Computed properties of HfZrAl3C4 (P-6m2)

The starting structure is that of Hf2Al3C4 (P6_3/mmc), with half of the Hf replaced by Zr in one ordered arrangement.

How was it computed?
We optimised the atoms and lattice with plane-wave PBEsol in our DFT code, keeping the symmetry. For comparison we relaxed it with the machine-learned potential PET-OMat-S.

Computing times, on virtual CPUs of a shared Intel Xeon (Granite Rapids) server
Method | k-points | One run
PBEsol (our DFT code) | 12×12×2 | 2.9 min on 1 CPU
r2SCAN (VASP) | 12×12×2 | not given
PET-OMat-S | n/a | under 1 s on 1 CPU
One run is the wall time to compute the 18-atom cell from scratch, at fixed geometry with those k-points, plus any analysis of its bands, orbitals and charges, which differs between methods.

The density of states is a broadened average over interpolated bands, and can be 20% or more from the value at the Fermi level itself. The orbitals' densities at the program's own Fermi level add up to more than the PBEsol density of states. Two such values in three are over 10% too low, and some by half. The formation energy's elemental references include diamond-cubic C.

Where are the atoms?
data_HfZrAl3C4
_symmetry_space_group_name_H-M 'P-6m2'
_symmetry_Int_Tables_number 187
_cell_length_a 3.326
_cell_length_b 3.326
_cell_length_c 22.043
_cell_angle_alpha 90
_cell_angle_beta 90
_cell_angle_gamma 120
loop_
_atom_site_label
_atom_site_fract_x
_atom_site_fract_y
_atom_site_fract_z
C1 0.6667 0.3333 0.3771
C2 0.3333 0.6667 0.123
C3 0 0 0
C4 0 0 0.2482
C5 0 0 0.5
Al1 0 0 0.0913
Al2 0 0 0.4087
Al3 0.6667 0.3333 0.5
Al4 0.3333 0.6667 0
Zr1 0.3333 0.6667 0.3077
Hf1 0.6667 0.3333 0.1915

What does the calculation predict?
Property | PBEsol | PET-OMat-S
Formation energy (eV/atom) | −0.527 | −0.534
Volume per atom (Å³) | 11.73 | 11.98
Bulk modulus (GPa) | n/a | 189
Density of states within 0.4 eV of E_F (states/eV per atom) | 0.11 | n/a

It has no band gap in PBEsol, and the states at the Fermi level are mainly Zr d, C p and Hf d.

What is known of its stability?
At 0 K, PET-OMat-S finds it unstable, with imaginary vibration in a supercell of 72 atoms (down to 59i cm⁻¹).